Relaxed structures: ScGa3

In ScGa3, one Ga atom in 24 was replaced by Zn, Cd or Sn. All runs used one cell of 32 atoms, in which the atoms and the lattice relaxed.

ScGa3 (Pm-3m), relaxed in r2SCAN:
{"group": "Pm-3m", "cell": {"a": 4.078}, "sites": [["Ga", "3c", 0, 0.5, 0.5], ["Sc", "1a", 0, 0, 0]]}

ScGa3 (Pm-3m), relaxed in HSE06:
{"group": "Pm-3m", "cell": {"a": 4.096}, "sites": [["Ga", "3c", 0, 0.5, 0.5], ["Sc", "1a", 0, 0, 0]]}

Zn substituting for Ga in ScGa3 (Pm-3m), 1 in 24, relaxed in r2SCAN:
{"group": "P4/mmm", "cell": {"a": 8.14, "c": 8.125}, "sites": [["Ga", "1b", 0, 0, 0.5], ["Ga", "1c", 0.5, 0.5, 0], ["Ga", "1d", 0.5, 0.5, 0.5], ["Ga", "2e", 0, 0.5, 0.5], ["Ga", "2f", 0, 0.5, 0], ["Ga", "8s", 0, 0.2471, 0.2466], ["Ga", "8t", 0.2487, 0.5, 0.2507], ["Sc", "4j", 0.2527, 0.2527, 0], ["Sc", "4k", 0.2494, 0.2494, 0.5], ["Zn", "1a", 0, 0, 0]]}

Zn substituting for Ga in ScGa3 (Pm-3m), 1 in 24, relaxed in PBEsol:
{"group": "P4/mmm", "cell": {"a": 8.087, "c": 8.073}, "sites": [["Ga", "1b", 0, 0, 0.5], ["Ga", "1c", 0.5, 0.5, 0], ["Ga", "1d", 0.5, 0.5, 0.5], ["Ga", "2e", 0, 0.5, 0.5], ["Ga", "2f", 0, 0.5, 0], ["Ga", "8s", 0, 0.2473, 0.2466], ["Ga", "8t", 0.2487, 0.5, 0.2507], ["Sc", "4j", 0.2526, 0.2526, 0], ["Sc", "4k", 0.2494, 0.2494, 0.5], ["Zn", "1a", 0, 0, 0]]}

Zn substituting for Ga in ScGa3 (Pm-3m), 1 in 24, relaxed in HSE06:
{"group": "P4/mmm", "cell": {"a": 8.176, "c": 8.163}, "sites": [["Ga", "1b", 0, 0, 0.5], ["Ga", "1c", 0.5, 0.5, 0], ["Ga", "1d", 0.5, 0.5, 0.5], ["Ga", "2e", 0, 0.5, 0.5], ["Ga", "2f", 0, 0.5, 0], ["Ga", "8s", 0, 0.2476, 0.2468], ["Ga", "8t", 0.2487, 0.5, 0.2507], ["Sc", "4j", 0.253, 0.253, 0], ["Sc", "4k", 0.2495, 0.2495, 0.5], ["Zn", "1a", 0, 0, 0]]}

Cd substituting for Ga in ScGa3 (Pm-3m), 1 in 24, relaxed in r2SCAN:
{"group": "P4/mmm", "cell": {"a": 8.185, "c": 8.158}, "sites": [["Cd", "1a", 0, 0, 0], ["Ga", "1b", 0, 0, 0.5], ["Ga", "1c", 0.5, 0.5, 0], ["Ga", "1d", 0.5, 0.5, 0.5], ["Ga", "2e", 0, 0.5, 0.5], ["Ga", "2f", 0, 0.5, 0], ["Ga", "8s", 0, 0.2531, 0.2494], ["Ga", "8t", 0.2487, 0.5, 0.2516], ["Sc", "4j", 0.2567, 0.2567, 0], ["Sc", "4k", 0.2496, 0.2496, 0.5]]}

Cd substituting for Ga in ScGa3 (Pm-3m), 1 in 24, relaxed in PBEsol:
{"group": "P4/mmm", "cell": {"a": 8.131, "c": 8.102}, "sites": [["Cd", "1a", 0, 0, 0], ["Ga", "1b", 0, 0, 0.5], ["Ga", "1c", 0.5, 0.5, 0], ["Ga", "1d", 0.5, 0.5, 0.5], ["Ga", "2e", 0, 0.5, 0.5], ["Ga", "2f", 0, 0.5, 0], ["Ga", "8s", 0, 0.2527, 0.2494], ["Ga", "8t", 0.2489, 0.5, 0.2514], ["Sc", "4j", 0.2564, 0.2564, 0], ["Sc", "4k", 0.2497, 0.2497, 0.5]]}

Cd substituting for Ga in ScGa3 (Pm-3m), 1 in 24, relaxed in HSE06:
{"group": "P4/mmm", "cell": {"a": 8.219, "c": 8.194}, "sites": [["Cd", "1a", 0, 0, 0], ["Ga", "1b", 0, 0, 0.5], ["Ga", "1c", 0.5, 0.5, 0], ["Ga", "1d", 0.5, 0.5, 0.5], ["Ga", "2e", 0, 0.5, 0.5], ["Ga", "2f", 0, 0.5, 0], ["Ga", "8s", 0, 0.2528, 0.2495], ["Ga", "8t", 0.2488, 0.5, 0.2515], ["Sc", "4j", 0.2568, 0.2568, 0], ["Sc", "4k", 0.2497, 0.2497, 0.5]]}

Sn substituting for Ga in ScGa3 (Pm-3m), 1 in 24, relaxed in r2SCAN:
{"group": "P4/mmm", "cell": {"a": 8.221, "c": 8.194}, "sites": [["Ga", "1b", 0, 0, 0.5], ["Ga", "1c", 0.5, 0.5, 0], ["Ga", "1d", 0.5, 0.5, 0.5], ["Ga", "2e", 0, 0.5, 0.5], ["Ga", "2f", 0, 0.5, 0], ["Ga", "8s", 0, 0.2582, 0.2546], ["Ga", "8t", 0.2511, 0.5, 0.251], ["Sc", "4j", 0.2535, 0.2535, 0], ["Sc", "4k", 0.2504, 0.2504, 0.5], ["Sn", "1a", 0, 0, 0]]}

Sn substituting for Ga in ScGa3 (Pm-3m), 1 in 24, relaxed in PBEsol:
{"group": "P4/mmm", "cell": {"a": 8.169, "c": 8.14}, "sites": [["Ga", "1b", 0, 0, 0.5], ["Ga", "1c", 0.5, 0.5, 0], ["Ga", "1d", 0.5, 0.5, 0.5], ["Ga", "2e", 0, 0.5, 0.5], ["Ga", "2f", 0, 0.5, 0], ["Ga", "8s", 0, 0.2578, 0.2547], ["Ga", "8t", 0.2512, 0.5, 0.2509], ["Sc", "4j", 0.2534, 0.2534, 0], ["Sc", "4k", 0.2505, 0.2505, 0.5], ["Sn", "1a", 0, 0, 0]]}

Sn substituting for Ga in ScGa3 (Pm-3m), 1 in 24, relaxed in HSE06:
{"group": "P4/mmm", "cell": {"a": 8.257, "c": 8.231}, "sites": [["Ga", "1b", 0, 0, 0.5], ["Ga", "1c", 0.5, 0.5, 0], ["Ga", "1d", 0.5, 0.5, 0.5], ["Ga", "2e", 0, 0.5, 0.5], ["Ga", "2f", 0, 0.5, 0], ["Ga", "8s", 0, 0.2576, 0.2546], ["Ga", "8t", 0.2511, 0.5, 0.2509], ["Sc", "4j", 0.2531, 0.2531, 0], ["Sc", "4k", 0.2504, 0.2504, 0.5], ["Sn", "1a", 0, 0, 0]]}
